Computed properties of Hf4Co (Ibam)

This crystal was derived from Zr4Co (Ibam) by replacing Zr by Hf.

r2SCAN: meta-GGA DFT (VASP), gave the structure
PBEsol: plane-wave DFT (VASP), relaxed for itself
MACE-MPA-0: machine-learned potential, relaxed for itself
HLE17: meta-GGA DFT (VASP), at the r2SCAN geometry

Computing times, on virtual CPUs of a shared AMD EPYC server
Method | k-points | One run
r2SCAN (VASP) | 6×6×6 | not given
r2SCAN (GPAW) | 6×6×6 | 19 min on 8 CPUs
PBEsol (VASP) | 6×6×6 | not given
HLE17 (VASP) | 6×6×6 | not given
MACE-MPA-0 | n/a | under 1 s on 1 CPU
One run is the wall time to compute the 10-atom cell from scratch, at fixed geometry with those k-points, plus any analysis of its bands, orbitals and charges, which differs between methods.

The properties listed below are for a state with no moment on Co. HLE17 is the meta-GGA TPSS with its exchange raised by a quarter and its correlation halved, for band gaps. The density of states is a broadened average over interpolated bands, and can be 20% or more from the value at the Fermi level itself.

The crystal is orthorhombic (Ibam). Its primitive cell in extended XYZ format, in Å:
10
Lattice="0 0 5.2102 5.8229 0 0 -2.9114 6.4998 2.6051" pbc="T T T"
Co 0 0 3.908
Co 0 0 1.303
Hf 0.87 2.375 2.605
Hf 2.042 4.125 5.21
Hf 3.781 4.125 2.605
Hf -0.87 2.375 5.21
Hf 0.999 5.474 2.605
Hf 1.913 1.025 5.21
Hf 3.91 1.025 2.605
Hf -0.999 5.474 5.21

Method | Formation energy (eV/atom) | Volume per atom (Å³) | Bulk modulus (GPa) | Density of states at E_F (states/eV per atom)
r2SCAN | −0.079 | 19.72 | n/a | 0.89
PBEsol | −0.128 | 19.16 | n/a | 1.13
MACE-MPA-0 | −0.120 | 19.81 | 103 | n/a
HLE17 | n/a | n/a | n/a | 1.17

It has no band gap in r2SCAN, and the states at the Fermi level are mainly Hf d and Co d.

At 0 K, MACE-MPA-0 finds no imaginary vibration in a supercell of 80 atoms.